Relaxed structures: SiSe2

Hydrostatic pressure was applied to SiSe2. The atoms and the lattice relaxed at each pressure.

SiSe2 (Ibam), relaxed in r2SCAN+rVV10 (VASP):
{"group": "Ibam", "cell": {"a": 5.981, "b": 9.586, "c": 5.85}, "sites": [["Se", "8j", 0.2153, 0.1243, 0.5], ["Si", "4a", 0, 0, 0.25]]}

SiSe2 (Ibam), at 0.5 GPa, relaxed in r2SCAN+D3(BJ) (VASP) (doubtful: two programs disagree under rev-vdW-DF2):
{"group": "Ibam", "cell": {"a": 5.858, "b": 9.494, "c": 5.817}, "sites": [["Se", "8j", 0.22, 0.1252, 0.5], ["Si", "4a", 0, 0, 0.25]]}

SiSe2 (Ibam), at 0.5 GPa, relaxed in rev-vdW-DF2 (VASP) (doubtful: two programs disagree under rev-vdW-DF2):
{"group": "Ibam", "cell": {"a": 5.895, "b": 9.251, "c": 5.874}, "sites": [["Se", "8j", 0.2245, 0.1282, 0.5], ["Si", "4a", 0, 0, 0.25]]}

SiSe2 (Ibam), at 1 GPa, relaxed in r2SCAN+D3(BJ) (VASP) (doubtful: two programs disagree under rev-vdW-DF2):
{"group": "Ibam", "cell": {"a": 5.793, "b": 9.359, "c": 5.797}, "sites": [["Se", "8j", 0.2237, 0.1264, 0.5], ["Si", "4a", 0, 0, 0.25]]}

SiSe2 (Ibam), at 1 GPa, relaxed in rev-vdW-DF2 (VASP) (doubtful: two programs disagree under rev-vdW-DF2):
{"group": "Ibam", "cell": {"a": 5.847, "b": 9.098, "c": 5.853}, "sites": [["Se", "8j", 0.2277, 0.1296, 0.5], ["Si", "4a", 0, 0, 0.25]]}

SiSe2 (Ibam), at 2 GPa, relaxed in r2SCAN+rVV10 (VASP):
{"group": "Ibam", "cell": {"a": 5.742, "b": 9.09, "c": 5.774}, "sites": [["Se", "8j", 0.2286, 0.1287, 0.5], ["Si", "4a", 0, 0, 0.25]]}
